Trigonal Cs2CdPbBr3Cl3 from first principles

Cs2CdPbBr3Cl3 was derived from CsPbF3 (Pm-3m) by making a 1 + 1 superlattice of Pb and Cd (111) planes, then replacing F by Br, then making a 1 + 1 superlattice of Br and Cl (111) planes.

Method
We optimised the atoms and lattice with plane-wave PBEsol in VASP, keeping the symmetry. We then ran the hybrid PBE0@PBE (GPAW) on the result. For comparison we relaxed it with the machine-learned potential PET-OMAD-S.

Computing times, on virtual CPUs of a shared server
Method | k-points | One run
PBEsol (VASP) | 4×4×4 | not given
r2SCAN+rVV10 (VASP) | 4×4×4 | not given
PBE0@PBE (GPAW) | 2×2×2 | 90 s on 2 CPUs
PET-OMAD-S | n/a | under 1 s on 1 CPU
One run is the wall time to compute the 10-atom cell from scratch, at fixed geometry with those k-points, plus any analysis of its bands, orbitals and charges, which differs between methods.

Spin-orbit coupling is left out of the properties listed below, though the crystal holds Pb. The formation energy's elemental references include the Br2 molecule.

Structure
The crystal is trigonal (R3m). Its primitive cell in POSCAR format:
Cs2CdPbBr3Cl3
1.0
7.8447 0 0
-3.9224 6.7937 0
3.9224 2.2646 6.3801
Cl Br Cs Cd Pb
3 3 2 1 1
Direct
0.007 0.7673 0.7532
0.4795 0.2397 0.7532
0.007 0.2397 0.7532
0.0035 0.2455 0.2385
0.516 0.758 0.2385
0.0035 0.758 0.2385
0.4873 0.2437 0.269
0.4985 0.7493 0.7522
0.0103 0.0052 0.9845
0.9873 0.4936 0.5191

Pb has 3 Br at 2.93 and 3 Cl at 2.82 Å.

Stability
At 0 K, PET-OMAD-S finds it unstable, with imaginary vibration at the zone centre (down to 29i cm⁻¹).

Properties
Method | Band gap (eV) | Formation energy (eV/atom) | Volume per atom (Å³) | Harmonic-mean hole mass (m_e)
PBEsol | 2.02 | −1.464 | 34.00 | 0.56
PBE0@PBE | 3.67 | n/a | n/a | n/a
PET-OMAD-S | n/a | −1.458 | 33.97 | n/a

In PBEsol the gap is indirect; the valence edge is mainly Br p, Cl p and Pb s; the conduction edge is mainly Cd s and Pb p.